Relaxed structures: InSe2

In InSe2, a fraction x of the Se atoms was replaced by S. Every composition used one cell of 12 atoms with 8 of these sites, and the atoms and the lattice relaxed.

InSe2 (C2/m), relaxed in rVV10 (our DFT code):
{"group": "C2/m", "cell": {"a": 7.482, "b": 4.004, "c": 10.939, "beta": 95.36}, "sites": [["In", "4i", 0.0125, 0, 0.2453], ["Se", "4i", 0.1002, 0.5, 0.5926], ["Se", "4i", 0.1793, 0.5, 0.1248]]}

InSe2 (C2/m), relaxed in BEEF-vdW (VASP):
{"group": "C2/m", "cell": {"a": 7.507, "b": 3.996, "c": 11.659, "beta": 95.56}, "sites": [["In", "4i", 0.0112, 0, 0.2595], ["Se", "4i", 0.0973, 0.5, 0.5873], ["Se", "4i", 0.1779, 0.5, 0.1478]]}

InSe2 (C2/m), relaxed in HSE06+D3(BJ) (our DFT code):
{"group": "C2/m", "cell": {"a": 7.223, "b": 3.862, "c": 10.74, "beta": 95.95}, "sites": [["In", "4i", 0.0155, 0, 0.2472], ["Se", "4i", 0.0985, 0.5, 0.5931], ["Se", "4i", 0.1795, 0.5, 0.1277]]}

InSe2 (C2/m), relaxed in LDA (CP2K):
{"group": "C2/m", "cell": {"a": 7.213, "b": 3.895, "c": 10.63, "beta": 95.98}, "sites": [["In", "4i", 0.0222, 0, 0.2464], ["Se", "4i", 0.0996, 0.5, 0.5962], ["Se", "4i", 0.1846, 0.5, 0.1229]]}

In4Se5S3 (Cm), relaxed in r2SCAN+D3(BJ) (our DFT code):
{"group": "Cm", "cell": {"a": 22.117, "b": 3.845, "c": 7.153, "beta": 102.06}, "sites": [["In", "2a", 0.1235, 0, 0.101], ["In", "2a", 0.1298, 0.5, 0.6088], ["In", "2a", 0.3751, 0.5, 0.8997], ["In", "2a", 0.3789, 0, 0.3984], ["S", "2a", 0.2047, 0, 0.7934], ["S", "2a", 0.4291, 0.5, 0.6164], ["S", "2a", 0.4302, 0, 0.111], ["Se", "2a", 0.0651, 0.5, 0.8788], ["Se", "2a", 0.0668, 0, 0.3897], ["Se", "2a", 0.2033, 0.5, 0.2961], ["Se", "2a", 0.2946, 0, 0.7031], ["Se", "2a", 0.2991, 0.5, 0.2035]]}

In4Se5S3 (Cm), relaxed in HSE06+D3(BJ) (our DFT code):
{"group": "Cm", "cell": {"a": 21.586, "b": 3.8, "c": 7.099, "beta": 102.98}, "sites": [["In", "2a", 0.1192, 0.5, 0.6052], ["In", "2a", 0.1227, 0, 0.1041], ["In", "2a", 0.3719, 0, 0.3866], ["In", "2a", 0.3787, 0.5, 0.8953], ["S", "2a", 0.0669, 0.5, 0.8889], ["S", "2a", 0.0681, 0, 0.3842], ["S", "2a", 0.2948, 0.5, 0.2023], ["Se", "2a", 0.2014, 0, 0.8013], ["Se", "2a", 0.2055, 0.5, 0.3014], ["Se", "2a", 0.2964, 0, 0.6995], ["Se", "2a", 0.4362, 0.5, 0.6098], ["Se", "2a", 0.4382, 0, 0.1215]]}

In4Se5S3 (Cm), relaxed in LDA (CP2K):
{"group": "Cm", "cell": {"a": 21.391, "b": 3.821, "c": 7.087, "beta": 103.3}, "sites": [["In", "2a", 0.1191, 0.5, 0.6017], ["In", "2a", 0.1222, 0, 0.1003], ["In", "2a", 0.3727, 0, 0.3906], ["In", "2a", 0.3788, 0.5, 0.8986], ["S", "2a", 0.0644, 0.5, 0.8833], ["S", "2a", 0.0657, 0, 0.3788], ["S", "2a", 0.2957, 0.5, 0.2016], ["Se", "2a", 0.2004, 0, 0.8035], ["Se", "2a", 0.2048, 0.5, 0.3034], ["Se", "2a", 0.2973, 0, 0.6967], ["Se", "2a", 0.4387, 0.5, 0.6154], ["Se", "2a", 0.4402, 0, 0.1259]]}

InSeS (Cm), relaxed in rVV10 (our DFT code):
{"group": "Cm", "cell": {"a": 7.302, "b": 3.908, "c": 10.712, "beta": 95.74}, "sites": [["In", "2a", 0.0147, 0, 0.2424], ["In", "2a", 0.487, 0.5, 0.7484], ["S", "2a", 0.0923, 0.5, 0.5905], ["S", "2a", 0.1813, 0.5, 0.1329], ["Se", "2a", 0.3228, 0, 0.8743], ["Se", "2a", 0.4019, 0, 0.4114]]}

InSeS (Cm), relaxed in BEEF-vdW (VASP):
{"group": "Cm", "cell": {"a": 7.322, "b": 3.903, "c": 11.361, "beta": 95.8}, "sites": [["In", "2a", 0.0153, 0, 0.2561], ["In", "2a", 0.487, 0.5, 0.7353], ["S", "2a", 0.0884, 0.5, 0.5854], ["S", "2a", 0.1819, 0.5, 0.1545], ["Se", "2a", 0.3226, 0, 0.8528], ["Se", "2a", 0.4048, 0, 0.416]]}

InSeS (Cm), relaxed in r2SCAN+D3(BJ) (our DFT code):
{"group": "Cm", "cell": {"a": 7.119, "b": 3.829, "c": 10.832, "beta": 96.87}, "sites": [["In", "2a", 0.0244, 0, 0.2481], ["In", "2a", 0.4762, 0.5, 0.7428], ["S", "2a", 0.087, 0.5, 0.5921], ["S", "2a", 0.1857, 0.5, 0.1416], ["Se", "2a", 0.3178, 0, 0.8655], ["Se", "2a", 0.409, 0, 0.4099]]}

InSeS (Cm), relaxed in HSE06+D3(BJ) (our DFT code):
{"group": "Cm", "cell": {"a": 7.072, "b": 3.784, "c": 10.521, "beta": 96.31}, "sites": [["In", "2a", 0.0184, 0, 0.2439], ["In", "2a", 0.4828, 0.5, 0.7466], ["S", "2a", 0.0906, 0.5, 0.5915], ["S", "2a", 0.1824, 0.5, 0.1358], ["Se", "2a", 0.3214, 0, 0.8718], ["Se", "2a", 0.4045, 0, 0.4104]]}

InSeS (Cm), relaxed in LDA (CP2K):
{"group": "Cm", "cell": {"a": 7.056, "b": 3.802, "c": 10.423, "beta": 96.17}, "sites": [["In", "2a", 0.0217, 0, 0.2437], ["In", "2a", 0.4795, 0.5, 0.7471], ["S", "2a", 0.0931, 0.5, 0.5932], ["S", "2a", 0.1853, 0.5, 0.1314], ["Se", "2a", 0.3186, 0, 0.8756], ["Se", "2a", 0.4017, 0, 0.409]]}

In4SeS7 (Cm), relaxed in r2SCAN+D3(BJ) (our DFT code):
{"group": "Cm", "cell": {"a": 21.512, "b": 3.767, "c": 6.981, "beta": 101.57}, "sites": [["In", "2a", 0.1222, 0.5, 0.5942], ["In", "2a", 0.1275, 0, 0.1016], ["In", "2a", 0.3716, 0, 0.4019], ["In", "2a", 0.3768, 0.5, 0.9002], ["S", "2a", 0.0683, 0, 0.379], ["S", "2a", 0.0699, 0.5, 0.8876], ["S", "2a", 0.206, 0.5, 0.2906], ["S", "2a", 0.2934, 0.5, 0.2114], ["S", "2a", 0.2992, 0, 0.7105], ["S", "2a", 0.4293, 0, 0.1188], ["S", "2a", 0.4306, 0.5, 0.611], ["Se", "2a", 0.2054, 0, 0.7931]]}

In4SeS7 (Cm), relaxed in HSE06+D3(BJ) (our DFT code):
{"group": "Cm", "cell": {"a": 21.035, "b": 3.726, "c": 6.936, "beta": 102.4}, "sites": [["In", "2a", 0.1201, 0.5, 0.5977], ["In", "2a", 0.1258, 0, 0.1057], ["In", "2a", 0.3735, 0, 0.3977], ["In", "2a", 0.3786, 0.5, 0.8965], ["S", "2a", 0.0655, 0, 0.3791], ["S", "2a", 0.0674, 0.5, 0.8884], ["S", "2a", 0.2063, 0.5, 0.2947], ["S", "2a", 0.2933, 0.5, 0.2076], ["S", "2a", 0.2989, 0, 0.7068], ["S", "2a", 0.4319, 0, 0.1181], ["S", "2a", 0.4332, 0.5, 0.6105], ["Se", "2a", 0.2055, 0, 0.7971]]}

In4SeS7 (Cm), relaxed in LDA (CP2K):
{"group": "Cm", "cell": {"a": 20.831, "b": 3.734, "c": 6.92, "beta": 102.9}, "sites": [["In", "2a", 0.1197, 0.5, 0.5969], ["In", "2a", 0.1251, 0, 0.1045], ["In", "2a", 0.3742, 0, 0.3987], ["In", "2a", 0.3788, 0.5, 0.8973], ["S", "2a", 0.0632, 0, 0.3757], ["S", "2a", 0.0647, 0.5, 0.8847], ["S", "2a", 0.2062, 0.5, 0.2975], ["S", "2a", 0.2935, 0.5, 0.2045], ["S", "2a", 0.2994, 0, 0.7031], ["S", "2a", 0.4343, 0, 0.1213], ["S", "2a", 0.4357, 0.5, 0.6143], ["Se", "2a", 0.205, 0, 0.8016]]}

InS2 (C2/m), relaxed in rVV10 (our DFT code):
{"group": "C2/m", "cell": {"a": 7.104, "b": 3.821, "c": 10.463, "beta": 96.6}, "sites": [["In", "4i", 0.0211, 0, 0.2485], ["S", "4i", 0.087, 0.5, 0.5876], ["S", "4i", 0.1825, 0.5, 0.133]]}

InS2 (C2/m), relaxed in r2SCAN+D3(BJ) (our DFT code):
{"group": "C2/m", "cell": {"a": 6.934, "b": 3.755, "c": 10.577, "beta": 97.72}, "sites": [["In", "4i", 0.0322, 0, 0.2539], ["S", "4i", 0.0805, 0.5, 0.5893], ["S", "4i", 0.1879, 0.5, 0.1409]]}

InS2 (C2/m), relaxed in HSE06+D3(BJ) (our DFT code):
{"group": "C2/m", "cell": {"a": 6.897, "b": 3.714, "c": 10.297, "beta": 97.21}, "sites": [["In", "4i", 0.026, 0, 0.2501], ["S", "4i", 0.0844, 0.5, 0.5891], ["S", "4i", 0.1846, 0.5, 0.1356]]}

InS2 (C2/m), relaxed in LDA (CP2K):
{"group": "C2/m", "cell": {"a": 6.881, "b": 3.717, "c": 10.171, "beta": 96.78}, "sites": [["In", "4i", 0.0255, 0, 0.2494], ["S", "4i", 0.0886, 0.5, 0.5891], ["S", "4i", 0.1851, 0.5, 0.131]]}
